Relaxed structures: Zr6C2N

In Zr6C2N, every C atom was replaced by O or Ge. Each began in the structure of Zr6C2N, and the atoms and the lattice relaxed within its symmetry.

Zr6C2N (P-31m), relaxed in PBEsol (our DFT code):
{"group": "P-31m", "cell": {"a": 5.667, "c": 5.34}, "sites": [["C", "2c", "1/3", "2/3", 0], ["N", "1a", 0, 0, 0], ["Zr", "6k", 0, 0.3311, 0.2372]]}

Zr6C2N (P-31m), relaxed in LDA (Quantum ESPRESSO):
{"group": "P-31m", "cell": {"a": 5.626, "c": 5.299}, "sites": [["C", "2c", "1/3", "2/3", 0], ["N", "1a", 0, 0, 0], ["Zr", "6k", 0, 0.3309, 0.2381]]}

Zr6C2N (P-31m), relaxed in OFR2 (VASP):
{"group": "P-31m", "cell": {"a": 5.697, "c": 5.355}, "sites": [["C", "2c", "1/3", "2/3", 0], ["N", "1a", 0, 0, 0], ["Zr", "6k", 0, 0.331, 0.2385]]}

Zr6C2N (P-31m), relaxed in HSE06 (our DFT code):
{"group": "P-31m", "cell": {"a": 5.721, "c": 5.372}, "sites": [["C", "2c", "1/3", "2/3", 0], ["N", "1a", 0, 0, 0], ["Zr", "6k", 0, 0.3314, 0.2331]]}

Zr6O2N (P-31m), relaxed in PBEsol (our DFT code):
{"group": "P-31m", "cell": {"a": 5.667, "c": 5.119}, "sites": [["N", "1a", 0, 0, 0], ["O", "2c", "1/3", "2/3", 0], ["Zr", "6k", 0, 0.3293, 0.2477]]}

Zr6O2N (P-31m), relaxed in OFR2 (VASP):
{"group": "P-31m", "cell": {"a": 5.676, "c": 5.148}, "sites": [["N", "1a", 0, 0, 0], ["O", "2c", "1/3", "2/3", 0], ["Zr", "6k", 0, 0.3293, 0.2506]]}

Zr6Ge2N (P-31m), relaxed in PBEsol (our DFT code):
{"group": "P-31m", "cell": {"a": 6.199, "c": 5.37}, "sites": [["Ge", "2c", "1/3", "2/3", 0], ["N", "1a", 0, 0, 0], ["Zr", "6k", 0, 0.295, 0.2653]]}

Zr6Ge2N (P-31m), relaxed in LDA (Quantum ESPRESSO):
{"group": "P-31m", "cell": {"a": 6.151, "c": 5.32}, "sites": [["Ge", "2c", "1/3", "2/3", 0], ["N", "1a", 0, 0, 0], ["Zr", "6k", 0, 0.2949, 0.266]]}

Zr6Ge2N (P-31m), relaxed in OFR2 (VASP):
{"group": "P-31m", "cell": {"a": 6.215, "c": 5.406}, "sites": [["Ge", "2c", "1/3", "2/3", 0], ["N", "1a", 0, 0, 0], ["Zr", "6k", 0, 0.2969, 0.2663]]}

Zr6Ge2N (P-31m), relaxed in HSE06 (our DFT code):
{"group": "P-31m", "cell": {"a": 6.237, "c": 5.428}, "sites": [["Ge", "2c", "1/3", "2/3", 0], ["N", "1a", 0, 0, 0], ["Zr", "6k", 0, 0.2964, 0.2645]]}

Zr6O2N (P-31m), held on the lattice of Zr6C2N, relaxed in r2SCAN (our DFT code):
{"group": "P-31m", "cell": {"a": 5.736, "c": 5.386}, "sites": [["N", "1a", 0, 0, 0], ["O", "2c", "1/3", "2/3", 0], ["Zr", "6k", 0, 0.3284, 0.2511]]}

Zr6O2N (P-31m), held on the lattice of Zr6C2N, relaxed in PBEsol (our DFT code):
{"group": "P-31m", "cell": {"a": 5.667, "c": 5.34}, "sites": [["N", "1a", 0, 0, 0], ["O", "2c", "1/3", "2/3", 0], ["Zr", "6k", 0, 0.3287, 0.2469]]}

Zr6O2N (P-31m), held on the lattice of Zr6C2N, relaxed in OFR2 (VASP):
{"group": "P-31m", "cell": {"a": 5.697, "c": 5.354}, "sites": [["N", "1a", 0, 0, 0], ["O", "2c", "1/3", "2/3", 0], ["Zr", "6k", 0, 0.3286, 0.2501]]}
